Relaxed structures: Si5C2Ge3

One point defect at a time was put into Si5C2Ge3: C vacancy (site 1 of 2); Si vacancy (site 4 of 5); Ge vacancy (site 2 of 3). The perfect cell has 30 atoms. Its lattice was held, and the atoms relaxed.

Si5C2Ge3 (Cm), relaxed in r2SCAN:
{"group": "Cm", "cell": {"a": 11.726, "b": 3.567, "c": 8.85, "beta": 119.01}, "sites": [["C", "2a", 0.2118, 0, 0.0622], ["C", "2a", 0.491, 0.5, 0.2331], ["Ge", "2a", 0.0996, 0.5, 0.6486], ["Ge", "2a", 0.2853, 0.5, 0.4205], ["Ge", "2a", 0.4133, 0, 0.8773], ["Si", "2a", 0.036, 0, 0.0438], ["Si", "2a", 0.0677, 0.5, 0.3572], ["Si", "2a", 0.2012, 0, 0.8381], ["Si", "2a", 0.307, 0.5, 0.17], ["Si", "2a", 0.3871, 0, 0.5993]]}

A neutral C vacancy (site 1 of 2) in Si5C2Ge3 (Cm), 30-atom cell, relaxed in r2SCAN:
29
Lattice="5.8629 -5.3508 -0.0105 5.8629 5.3508 -0.0105 -4.2775 0 7.7471" pbc="T T T"
Ge 6.451 3.341 0.695
Ge 6.297 -3.688 0.947
Ge 6.379 -0.049 1.054
Si 8.718 0.056 1.085
Si 2.841 -1.738 1.237
Si 2.761 1.762 1.261
Ge 3.181 3.652 2.646
Ge 3.245 -3.549 2.713
Ge 3.158 0.017 2.88
Si 5.473 3.438 2.872
Si 5.535 -3.607 3.123
Si 5.473 -0.063 3.231
Ge -0.032 -0.16 4.397
Ge 5.816 1.834 4.528
Ge 6.082 -1.893 4.571
Si 2.261 -3.465 4.992
Si 2.568 3.879 4.97
Si 2.18 -0.121 5.189
C 2.675 -5.14 5.901
C 2.692 -1.828 5.996
Si 4.218 2.515 6.199
Si -1.295 0.109 6.406
Si 4.635 -1.889 6.459
Si 1.287 1.493 7.211
C -0.598 -1.525 7.27
C 5.368 -0.392 7.313
Si 7.209 -0.103 7.33
C -0.668 1.712 7.286
Si 1.344 -1.81 7.453

A neutral C vacancy (site 1 of 2) in Si5C2Ge3 (Cm), 30-atom cell, relaxed in PBEsol:
29
Lattice="5.8333 -5.2874 -0.0108 5.8333 5.2874 -0.0108 -4.2563 0 7.7961" pbc="T T T"
Ge 6.433 3.279 0.67
Ge 6.269 -3.645 0.954
Ge 6.338 -0.015 1.061
Si 8.676 0.091 1.053
Si 2.849 -1.716 1.227
Si 2.76 1.742 1.259
Ge 3.153 3.641 2.668
Ge 3.227 -3.505 2.757
Ge 3.131 0.017 2.923
Si 5.453 3.371 2.855
Si 5.525 -3.581 3.142
Si 5.46 -0.078 3.256
Ge -0.037 -0.199 4.44
Ge 6.074 -1.897 4.632
Ge 5.762 1.817 4.586
Si 2.243 -3.407 5.039
Si 2.589 3.815 5.023
Si 2.176 -0.081 5.253
C 2.658 -5.071 5.942
C 2.682 -1.79 6.044
Si 4.167 2.42 6.295
Si 4.596 -1.866 6.507
Si -1.3 0.103 6.455
Si 1.261 1.477 7.186
C -0.59 -1.513 7.301
C 5.336 -0.36 7.328
Si 7.17 -0.096 7.348
C -0.676 1.7 7.331
Si 1.331 -1.777 7.481

A neutral Ge vacancy (site 2 of 3) in Si5C2Ge3 (Cm), 30-atom cell, relaxed in r2SCAN:
29
Lattice="5.8629 -5.3508 -0.0105 5.8629 5.3508 -0.0105 -4.2775 0 7.7471" pbc="T T T"
Ge 6.332 -3.55 0.98
Ge 6.332 -0.018 0.98
Ge 6.301 3.567 0.962
Si 2.779 -1.784 1.202
Si 8.681 -0.004 1.239
Si 2.818 1.788 1.249
Ge 3.279 -3.537 2.705
Ge 3.279 -0.03 2.705
Ge 3.079 3.567 2.789
Si 5.397 3.567 3.134
Si 5.542 -3.047 3.152
Si 5.542 -0.52 3.152
Ge 0.039 0.197 4.425
Ge 5.901 1.587 4.415
Si 2.334 -3.568 4.949
Si 2.334 0.001 4.949
Si 2.057 3.567 5.084
C 2.786 -1.784 5.845
C 2.667 1.743 5.948
C -3.196 0.041 5.959
Si 4.705 -1.784 6.403
Si -1.295 0.011 6.388
Si 4.568 1.773 6.378
C -0.627 -1.784 7.198
C 5.24 -0.003 7.239
C -0.623 1.787 7.249
Si 1.406 -1.784 7.335
Si 7.203 0.016 7.401
Si 1.34 1.768 7.412

A neutral Ge vacancy (site 2 of 3) in Si5C2Ge3 (Cm), 30-atom cell, relaxed in PBEsol:
29
Lattice="5.8333 -5.2874 -0.0108 5.8333 5.2874 -0.0108 -4.2563 0 7.7961" pbc="T T T"
Ge 6.29 -3.51 1.018
Ge 6.29 -0.015 1.018
Ge 6.281 3.525 0.969
Si 2.789 -1.762 1.198
Si 8.644 -0.002 1.207
Si 2.811 1.764 1.218
Ge 3.296 -3.506 2.746
Ge 3.296 -0.019 2.746
Ge 3.036 3.525 2.816
Si 5.364 3.525 3.14
Si 5.564 -2.994 3.234
Si 5.564 -0.531 3.234
Ge 0.034 0.183 4.467
Ge 5.867 1.58 4.456
Si 2.328 -3.517 4.998
Si 2.328 -0.008 4.998
Si 1.999 3.525 5.118
C 2.756 -1.762 5.893
C -3.188 0.042 5.992
C 2.646 1.72 5.981
Si 4.688 -1.762 6.37
Si -1.298 0.006 6.436
Si 4.535 1.756 6.425
C -0.633 -1.762 7.235
C 5.204 0.004 7.256
C -0.629 1.759 7.267
Si 1.378 -1.762 7.361
Si 7.151 0.021 7.413
Si 1.318 1.741 7.424
